Computed properties of Ga3Al2B3P8 (P222)

The starting structure is that of Ga3AlN4 (P-43m), with N replaced by P and half of the Ga replaced by B in one ordered arrangement.

Method
We optimised the atoms and lattice with plane-wave r2SCAN in VASP, keeping the symmetry. We then ran the hybrid HSE06 (VASP) on the result. For comparison we relaxed it with PBEsol (VASP).

Computing times, on virtual CPUs of a shared Intel Xeon server
Method | k-points | One run
r2SCAN (VASP) | 5×5×2 | 3.7 min on 2 CPUs
PBEsol (VASP) | 5×5×2 | 3 min on 1 CPU
MS2 (VASP) | 5×5×2 | 4 min on 2 CPUs
MGGAC (VASP) | 5×5×2 | 4.8 min on 1 CPU
HSE06 (VASP) | 3×3×1 | 84 s on 6 CPUs
DD-RSH-CAM (VASP) | 3×3×1 | 93 s on 6 CPUs
One run is the wall time to compute the 16-atom cell from scratch, at fixed geometry with those k-points, plus any analysis of its bands, orbitals and charges, which differs between methods. One run of DD-RSH-CAM (VASP) leaves out the run for its permittivity.

The formation energy's elemental references include orthorhombic P.

Structure
The crystal is orthorhombic (P222). Its primitive cell in POSCAR format:
Ga3Al2B3P8
1.0
5.0921 0 0
0 5.0642 0
0 0 10.4359
B Al P Ga
3 2 8 3
Direct
0.5 0 0
0 0.5 0
0.5 0 0.5
0 0 0.7553
0 0 0.2447
0.7553 0.254 0.1033
0.2447 0.746 0.1033
0.7553 0.746 0.8967
0.2447 0.254 0.8967
0.7234 0.2227 0.6164
0.2766 0.7773 0.6164
0.7234 0.7773 0.3836
0.2766 0.2227 0.3836
0.5 0.5 0.756
0 0.5 0.5
0.5 0.5 0.244

Stability
At 0 K, the machine-learned potential MACE-MPA-0 finds no imaginary vibration in a supercell of 64 atoms.

Properties
Band gap (eV): r2SCAN gives 1.07, HSE06 gives 1.56, PBEsol gives 0.67
Formation energy (eV/atom): r2SCAN gives −0.356, PBEsol gives −0.263
Volume per atom (Å³): r2SCAN gives 16.82, PBEsol gives 16.67
Harmonic-mean electron mass (m_e): r2SCAN gives 0.381, PBEsol gives 0.389
Harmonic-mean hole mass (m_e): r2SCAN gives 0.28, PBEsol gives 0.27

In r2SCAN the gap is nearly direct; the valence edge is mainly P p; the conduction edge is mainly B p and P s.